Zn6Se5Te (P31m)

The starting structure is that of ZnSe (P6_3mc), with 1/6 of the Se replaced by Te in one ordered arrangement.

VASP relaxed the cell in HSE06, with PBE PAW potentials (Zn, Se, Te_GW), a 450 eV cutoff, Gaussian smearing of 0.02 eV, 25% exact exchange screened at 0.2 1/Å, Pulay mixing, and energies, forces and stresses corrected to twice the k-points along each axis by r2SCAN's change. A copy was also relaxed with r2SCAN (VASP) and the machine-learned potential PET-OMAD-S.

Computing times, on virtual CPUs of a shared Intel Xeon server
Method | k-points | One run
HSE06 (VASP) | 2×2×2 | 9.2 min on 4 CPUs
r2SCAN (VASP) | 4×4×4 | 4.1 min on 4 CPUs
OFR2 (VASP) | 4×4×4 | 3.2 min on 2 CPUs
PET-OMAD-S | n/a | under 1 s on 1 CPU
One run is the wall time to compute the 12-atom cell from scratch, at fixed geometry with those k-points, plus any analysis of its bands, orbitals and charges, which differs between methods. Semilocal runs correct the energies, forces and stresses of HSE06 (VASP) for a coarse k-mesh, and a single run's time leaves them out.

Spin-orbit coupling is left out of the properties listed below, though the crystal holds Te. The HSE06 k-mesh is coarse, which can put its gap about 0.1 eV off.

The crystal is trigonal (P31m). Its primitive cell in extended XYZ format, in Å:
12
Lattice="7.0602 0 0 -3.5301 6.1143 0 0 0 6.6877" pbc="T T T"
Zn 2.293 3.972 0.038
Zn 3.53 2.038 3.362
Zn -1.237 2.142 0.038
Zn 0 0 3.206
Zn 2.474 0 0.038
Zn 0 4.076 3.362
Se 2.335 4.044 2.51
Se 3.53 2.038 5.848
Se -1.195 2.07 2.51
Se 2.39 0 2.51
Se 0 4.076 5.848
Te 0 0 5.843

Property | Method and value
Band gap (eV) | HSE06 gives 2.24, r2SCAN gives 1.77
Formation energy (eV/atom) | HSE06 gives −0.813, r2SCAN gives −0.786, PET-OMAD-S gives −0.616
Volume per atom (Å³) | HSE06 gives 24.06, r2SCAN gives 23.64, PET-OMAD-S gives 23.26
Bulk modulus (GPa) | PET-OMAD-S gives 59

In HSE06 the gap is direct; the conduction edge is mainly Zn s and Se s. LDA in the program GPAW disagrees on the band gap, giving 0.90 eV. Local-orbital PBEsol+D3 in the program GPAW disagrees on the band gap, giving 1.06 eV.

At 0 K, PBEsol in the program VASP finds no imaginary vibration at the zone centre.